Relaxed structures: Sc3In2N5

In Sc3In2N5, one Sc atom in 9 (site 1 of 2) was replaced by Zr, Sn or Pb. All runs used one cell of 30 atoms, in which the atoms and the lattice relaxed.

Zr substituting for Sc (site 1 of 2) in Sc3In2N5 (C2/m), 1 in 9, relaxed in PBE (VASP):
{"group": "C2/m", "cell": {"a": 10.764, "b": 9.798, "c": 7.978, "beta": 119.47}, "sites": [["In", "4i", 0.2028, 0, 0.796], ["In", "8j", 0.1993, 0.3325, 0.7967], ["N", "2c", 0, 0, 0.5], ["N", "4h", 0, 0.3333, 0.5], ["N", "4i", 0.0948, 0.5, 0.8993], ["N", "4i", 0.1926, 0, 0.3015], ["N", "8j", 0.0932, 0.1653, 0.9006], ["N", "8j", 0.1946, 0.3331, 0.3049], ["Sc", "4g", 0, 0.335, 0], ["Sc", "4i", 0.1, 0.5, 0.4014], ["Sc", "8j", 0.1008, 0.1673, 0.4037], ["Zr", "2a", 0, 0, 0]]}

Sn substituting for Sc (site 1 of 2) in Sc3In2N5 (C2/m), 1 in 9, relaxed in PBE (VASP):
{"group": "C2/m", "cell": {"a": 10.794, "b": 9.804, "c": 8.0, "beta": 119.66}, "sites": [["In", "4i", 0.2028, 0, 0.7966], ["In", "8j", 0.2004, 0.3334, 0.7965], ["N", "2c", 0, 0, 0.5], ["N", "4h", 0, 0.3329, 0.5], ["N", "4i", 0.0922, 0.5, 0.8993], ["N", "4i", 0.1956, 0, 0.3042], ["N", "8j", 0.0962, 0.1641, 0.9022], ["N", "8j", 0.1943, 0.3325, 0.3056], ["Sc", "4g", 0, 0.3355, 0], ["Sc", "4i", 0.0985, 0.5, 0.4], ["Sc", "8j", 0.1009, 0.1676, 0.4053], ["Sn", "2a", 0, 0, 0]]}

Pb substituting for Sc (site 1 of 2) in Sc3In2N5 (C2/m), 1 in 9, relaxed in PBE (VASP):
{"group": "C2/m", "cell": {"a": 10.812, "b": 9.872, "c": 8.048, "beta": 119.27}, "sites": [["In", "4i", 0.2029, 0, 0.7963], ["In", "8j", 0.2007, 0.3341, 0.796], ["N", "2c", 0, 0, 0.5], ["N", "4h", 0, 0.3325, 0.5], ["N", "4i", 0.0937, 0.5, 0.9023], ["N", "4i", 0.2065, 0, 0.3248], ["N", "8j", 0.0993, 0.174, 0.8935], ["N", "8j", 0.1927, 0.3319, 0.3055], ["Pb", "2a", 0, 0, 0], ["Sc", "4g", 0, 0.3355, 0], ["Sc", "4i", 0.0971, 0.5, 0.3971], ["Sc", "8j", 0.1016, 0.1681, 0.4048]]}
